Relaxed structures: In3Ga2P2Sb3

In In3Ga2P2Sb3, one Ga atom in 6 was replaced by Si, Ni or Zn. All runs used one cell of 30 atoms, in which the atoms and the lattice relaxed.

Si substituting for Ga in In3Ga2P2Sb3 (C2), 1 in 6, relaxed in r2SCAN:
30
Lattice="-6.7711 -0.0056 -6.7975 6.8723 0.0015 -6.8988 -6.8265 -9.2326 0.0479" pbc="T T T"
In -4.546 -5.512 -13.088
Ga -7.522 -8.798 -11.62
Sb -5.43 -4.043 -10.851
Sb 1.429 -0.934 -10.877
In -3.369 -2.195 -10.274
In -3.329 -8.323 -10.23
Sb -8.06 -7.092 -9.639
Sb -1.261 -3.989 -9.647
Ga 0.865 -2.605 -8.885
Ga -5.956 -5.702 -8.833
P -4.083 -6.993 -8.156
P -4.154 -0.796 -8.212
In -8.945 -8.569 -7.409
In -2.106 -5.507 -7.437
Sb 0.071 -7.288 -6.875
Sb 0.015 -1.114 -6.865
Sb -6.758 -4.23 -6.781
In -4.646 -8.621 -6.218
In -4.643 -2.439 -6.212
P -2.643 -3.901 -5.465
P 4.181 -0.834 -5.52
P -9.467 -6.999 -5.416
Ga -0.746 -2.611 -4.822
Ga -7.614 -5.689 -4.732
Sb -5.483 -7.108 -3.961
In -3.373 -5.258 -3.389
Sb -1.262 -0.922 -2.786
Si -6.014 -8.756 -1.986
P -4.117 -3.891 -1.339
In -2.12 -2.454 -0.552

Si substituting for Ga in In3Ga2P2Sb3 (C2), 1 in 6, relaxed in PBEsol:
30
Lattice="-6.7362 -0.0066 -6.7637 6.8374 0.0005 -6.8651 -6.7916 -9.1897 0.0466" pbc="T T T"
In -4.519 -5.488 -13.027
Ga -7.484 -8.763 -11.564
Sb -5.399 -4.027 -10.798
Sb 1.428 -0.931 -10.821
In -3.309 -8.28 -10.178
In -3.356 -2.179 -10.224
Sb -8.021 -7.059 -9.598
Sb -1.26 -3.969 -9.601
Ga -5.922 -5.681 -8.79
Ga 0.863 -2.597 -8.842
P -4.127 -0.797 -8.169
P -4.056 -6.965 -8.111
In -8.902 -8.528 -7.377
In -2.094 -5.481 -7.398
Sb 0.072 -7.252 -6.84
Sb 0.011 -1.108 -6.834
Sb -6.721 -4.214 -6.746
In -4.626 -8.583 -6.189
In -4.62 -2.425 -6.185
P 4.155 -0.832 -5.496
P -9.422 -6.973 -5.393
P -2.636 -3.885 -5.442
Ga -0.744 -2.602 -4.798
Ga -7.579 -5.666 -4.706
Sb -5.451 -7.073 -3.943
In -3.356 -5.228 -3.374
Sb -1.26 -0.92 -2.773
Si -5.984 -8.715 -1.978
P -4.089 -3.874 -1.33
In -2.106 -2.443 -0.545

Si substituting for Ga in In3Ga2P2Sb3 (C2), 1 in 6, relaxed in r2SCAN+rVV10:
30
Lattice="-6.7394 -0.0053 -6.7654 6.843 0.0017 -6.8692 -6.7959 -9.1943 0.0495" pbc="T T T"
Ga -7.485 -8.763 -11.564
Sb -5.402 -4.027 -10.799
Sb 1.427 -0.93 -10.827
In -3.311 -8.285 -10.182
In -3.353 -2.183 -10.227
Sb -8.024 -7.062 -9.597
Sb -1.255 -3.972 -9.604
Ga -5.927 -5.68 -8.793
Ga 0.862 -2.595 -8.846
P -4.132 -0.793 -8.173
P -4.061 -6.963 -8.116
In -8.903 -8.533 -7.374
In -2.093 -5.483 -7.399
Sb 0.071 -7.258 -6.842
Sb 0.015 -1.111 -6.834
Sb -6.726 -4.215 -6.749
In 2.215 -5.483 -6.265
In -4.627 -8.585 -6.19
In -4.622 -2.428 -6.186
P 4.162 -0.829 -5.497
P -9.424 -6.97 -5.391
P -2.631 -3.883 -5.44
Ga -0.741 -2.601 -4.798
Ga -7.579 -5.666 -4.707
Sb -5.456 -7.077 -3.942
In -3.358 -5.233 -3.374
Sb -1.26 -0.92 -2.774
Si -5.989 -8.72 -1.977
P -4.098 -3.874 -1.331
In -2.108 -2.444 -0.546

Ni substituting for Ga in In3Ga2P2Sb3 (C2), 1 in 6, relaxed in r2SCAN:
30
Lattice="-6.8246 0.0421 -6.8061 6.7757 -0.0029 -6.7563 -6.7696 -9.129 0.002" pbc="T T T"
Ga -7.576 -8.632 -11.628
Sb -5.517 -3.922 -10.789
Sb 1.28 -0.895 -10.779
In -3.394 -8.249 -10.151
In -3.471 -2.081 -10.125
Sb -8.121 -6.98 -9.612
Sb -1.369 -3.912 -9.558
Ga -6.02 -5.595 -8.798
Ga 0.776 -2.574 -8.791
P -4.156 -6.882 -8.096
P -4.252 -0.717 -8.091
In -8.948 -8.516 -7.388
In -2.116 -5.485 -7.361
Sb 0.06 -7.275 -6.956
Sb -6.81 -4.079 -6.798
Sb -0.023 -1.1 -6.756
In 2.128 -5.469 -6.217
In -4.606 -2.414 -6.204
In -4.678 -8.476 -6.124
P -9.497 -6.862 -5.468
P -2.664 -3.889 -5.398
P 4.097 -0.8 -5.402
Ga -7.627 -5.585 -4.791
Ga -0.815 -2.561 -4.701
Sb -5.639 -7.055 -3.847
In -3.45 -5.28 -3.387
Sb -1.175 -0.735 -2.763
Ni -5.858 -8.718 -2.028
P -4.099 -3.827 -1.38
In -2.108 -2.353 -0.628

Ni substituting for Ga in In3Ga2P2Sb3 (C2), 1 in 6, relaxed in PBEsol:
30
Lattice="-6.7931 0.0427 -6.7677 6.7512 -0.0037 -6.7249 -6.7407 -9.0733 0.0053" pbc="T T T"
Ga -7.542 -8.575 -11.563
Sb -5.483 -3.895 -10.731
Sb 1.278 -0.888 -10.723
In -3.374 -8.197 -10.099
In -3.447 -2.061 -10.068
Sb -8.085 -6.933 -9.556
Sb -1.361 -3.893 -9.512
Ga -5.986 -5.56 -8.75
Ga 0.78 -2.567 -8.747
P -4.128 -6.84 -8.052
P -4.237 -0.698 -8.056
In -8.903 -8.468 -7.346
In -2.101 -5.45 -7.315
Sb 0.058 -7.239 -6.928
Sb -6.776 -4.048 -6.757
Sb -0.017 -1.095 -6.717
In 2.116 -5.44 -6.19
In -4.579 -2.389 -6.178
In -4.652 -8.42 -6.093
P -9.46 -6.823 -5.441
P -2.655 -3.862 -5.37
P 4.08 -0.798 -5.379
Ga -7.587 -5.562 -4.764
Ga -0.813 -2.546 -4.665
Sb -5.609 -7.031 -3.814
In -3.44 -5.25 -3.375
Sb -1.161 -0.716 -2.741
Ni -5.838 -8.667 -2.006
P -4.076 -3.81 -1.371
In -2.1 -2.34 -0.624

Ni substituting for Ga in In3Ga2P2Sb3 (C2), 1 in 6, relaxed in r2SCAN+rVV10:
30
Lattice="-6.7952 0.0444 -6.781 6.7388 -0.0026 -6.7237 -6.7352 -9.0904 -0.0001" pbc="T T T"
Ga -7.54 -8.594 -11.583
Sb -5.494 -3.903 -10.744
Sb 1.27 -0.89 -10.73
In -3.381 -8.21 -10.11
In -3.463 -2.062 -10.082
Sb -8.087 -6.951 -9.576
Sb -1.373 -3.89 -9.519
Ga -5.995 -5.571 -8.765
Ga 0.767 -2.565 -8.754
P -4.14 -6.851 -8.061
P -4.238 -0.712 -8.049
In -8.902 -8.48 -7.357
In -2.106 -5.464 -7.331
Sb 0.06 -7.246 -6.928
Sb -6.782 -4.059 -6.774
Sb -0.026 -1.1 -6.724
In 2.112 -5.443 -6.191
In -4.584 -2.41 -6.177
In -4.661 -8.438 -6.098
P -9.456 -6.829 -5.453
P -2.651 -3.878 -5.375
P 4.073 -0.793 -5.377
Ga -7.596 -5.556 -4.776
Ga -0.815 -2.554 -4.674
Sb -5.62 -7.022 -3.833
In -3.437 -5.261 -3.374
Sb -1.168 -0.727 -2.754
Ni -5.823 -8.68 -2.025
P -4.076 -3.808 -1.377
In -2.095 -2.339 -0.627

Ni substituting for Ga in In3Ga2P2Sb3 (C2), 1 in 6, relaxed in HSE06:
30
Lattice="-6.8394 0.0666 -6.8506 6.6988 0.0141 -6.7086 -6.7337 -9.1505 -0.0161" pbc="T T T"
Ga -7.582 -8.636 -11.688
Sb -5.567 -3.898 -10.802
Sb 1.22 -0.876 -10.764
In -3.433 -8.239 -10.147
In -3.557 -2.025 -10.13
Sb -8.143 -6.989 -9.658
Sb -1.457 -3.842 -9.547
Ga -6.053 -5.588 -8.816
Ga 0.715 -2.545 -8.773
P -4.196 -6.885 -8.085
P -4.305 -0.731 -8.025
In -8.96 -8.517 -7.42
In -2.137 -5.501 -7.402
Sb 0.074 -7.269 -6.974
Sb -6.845 -4.05 -6.837
Sb -0.08 -1.074 -6.74
In 2.103 -5.437 -6.186
In -4.606 -2.47 -6.19
In -4.709 -8.477 -6.101
P -9.503 -6.854 -5.513
P -2.673 -3.938 -5.404
P 4.028 -0.775 -5.364
Ga -7.662 -5.534 -4.831
Ga -0.844 -2.565 -4.696
Sb -5.706 -7.005 -3.85
In -3.444 -5.308 -3.386
Sb -1.186 -0.723 -2.771
Ni -5.755 -8.73 -2.096
P -4.081 -3.826 -1.407
In -2.101 -2.333 -0.643

Zn substituting for Ga in In3Ga2P2Sb3 (C2), 1 in 6, relaxed in r2SCAN:
30
Lattice="-6.8175 0.0122 -6.7884 6.8744 -0.0009 -6.845 -6.837 -9.1521 0.0359" pbc="T T T"
Ga -7.603 -8.66 -11.582
Sb -5.484 -3.943 -10.802
Sb 1.345 -0.906 -10.843
In -3.364 -8.296 -10.21
In -3.367 -2.161 -10.188
Sb -8.129 -7.004 -9.566
Sb -1.272 -3.972 -9.618
Ga -6 -5.629 -8.811
Ga 0.842 -2.589 -8.839
P -4.114 -6.912 -8.165
P -4.102 -0.815 -8.141
In -8.959 -8.541 -7.355
In -2.115 -5.476 -7.388
Sb 0.02 -7.221 -6.846
Sb -6.823 -4.116 -6.797
Sb 0.053 -1.091 -6.8
In -4.64 -8.489 -6.18
In 2.161 -5.494 -6.229
In -4.639 -2.41 -6.209
P 4.174 -0.82 -5.474
P -9.514 -6.908 -5.42
P -2.665 -3.868 -5.441
Ga -7.609 -5.643 -4.776
Ga -0.8 -2.575 -4.768
Sb -5.528 -7.031 -3.959
In -3.431 -5.242 -3.405
Sb -1.272 -0.875 -2.789
Zn -5.973 -8.725 -1.981
P -4.156 -3.879 -1.337
In -2.172 -2.401 -0.615

Zn substituting for Ga in In3Ga2P2Sb3 (C2), 1 in 6, relaxed in PBEsol:
30
Lattice="-6.7861 0.0128 -6.7535 6.8424 -0.0012 -6.8096 -6.8048 -9.1021 0.0359" pbc="T T T"
Ga -7.569 -8.612 -11.524
Sb 1.341 -0.898 -10.786
Sb -5.456 -3.919 -10.746
In -3.348 -8.247 -10.157
In -3.351 -2.146 -10.136
Sb -1.268 -3.949 -9.571
Sb -8.095 -6.964 -9.518
Ga -5.97 -5.6 -8.765
Ga 0.841 -2.577 -8.794
P -4.09 -6.876 -8.12
P -4.082 -0.809 -8.097
In -8.915 -8.493 -7.315
In -2.104 -5.446 -7.349
Sb 0.022 -7.186 -6.821
Sb -6.793 -4.09 -6.762
Sb 0.055 -1.083 -6.763
In 2.148 -5.464 -6.199
In -4.618 -2.396 -6.177
In -4.617 -8.44 -6.148
P -9.476 -6.871 -5.395
P -2.657 -3.85 -5.415
P 4.15 -0.818 -5.449
Ga -7.576 -5.616 -4.753
Ga -0.8 -2.561 -4.74
Sb -5.504 -6.998 -3.929
In -3.417 -5.211 -3.388
Sb -1.261 -0.861 -2.773
Zn -5.938 -8.682 -1.97
P -4.131 -3.86 -1.328
In -2.163 -2.386 -0.613

Zn substituting for Ga in In3Ga2P2Sb3 (C2), 1 in 6, relaxed in r2SCAN+rVV10:
30
Lattice="-6.7879 0.0122 -6.7568 6.8448 -0.0008 -6.8135 -6.8075 -9.1123 0.036" pbc="T T T"
Ga -7.569 -8.624 -11.527
Sb -5.458 -3.925 -10.751
Sb 1.34 -0.901 -10.791
In -3.349 -8.258 -10.163
In -3.353 -2.149 -10.14
Sb -1.268 -3.954 -9.576
Sb -8.095 -6.974 -9.523
Ga -5.974 -5.606 -8.772
Ga 0.838 -2.579 -8.8
P -4.095 -6.881 -8.126
P -4.084 -0.81 -8.101
In -2.104 -5.452 -7.353
In -8.918 -8.503 -7.319
Sb 0.021 -7.193 -6.817
Sb -6.794 -4.1 -6.765
Sb 0.054 -1.088 -6.767
In -4.621 -8.451 -6.153
In 2.149 -5.47 -6.202
In -4.621 -2.4 -6.181
P -9.474 -6.876 -5.396
P -2.654 -3.851 -5.416
P 4.155 -0.815 -5.45
Ga -7.576 -5.62 -4.753
Ga -0.796 -2.565 -4.744
Sb -5.504 -7.002 -3.937
In -3.416 -5.217 -3.39
Sb -1.266 -0.869 -2.777
Zn -5.946 -8.688 -1.974
P -4.137 -3.861 -1.329
In -2.161 -2.39 -0.611

Zn substituting for Ga in In3Ga2P2Sb3 (C2), 1 in 6, relaxed in HSE06:
30
Lattice="-6.8263 0.0121 -6.7835 6.8611 -0.0058 -6.8179 -6.8316 -9.1802 0.0215" pbc="T T T"
Ga -7.618 -8.693 -11.573
Sb -5.495 -3.951 -10.787
Sb 1.329 -0.909 -10.819
In -3.38 -8.328 -10.196
In -3.378 -2.176 -10.169
Sb -8.141 -7.023 -9.56
Sb -1.287 -3.983 -9.6
Ga -6.007 -5.65 -8.8
Ga 0.832 -2.603 -8.816
P -4.119 -6.942 -8.151
P -4.097 -0.83 -8.123
In -8.964 -8.57 -7.356
In -2.126 -5.5 -7.378
Sb 0.013 -7.227 -6.83
Sb -6.831 -4.116 -6.795
Sb 0.041 -1.087 -6.784
In -4.646 -8.524 -6.172
In 2.153 -5.512 -6.206
In -4.643 -2.424 -6.199
P 4.159 -0.829 -5.459
P -9.524 -6.932 -5.429
P -2.678 -3.891 -5.438
Ga -7.616 -5.66 -4.781
Ga -0.812 -2.59 -4.758
Sb -5.53 -7.043 -3.967
In -3.433 -5.263 -3.403
Sb -1.288 -0.878 -2.791
Zn -5.97 -8.761 -1.986
P -4.149 -3.894 -1.338
In -2.172 -2.41 -0.622
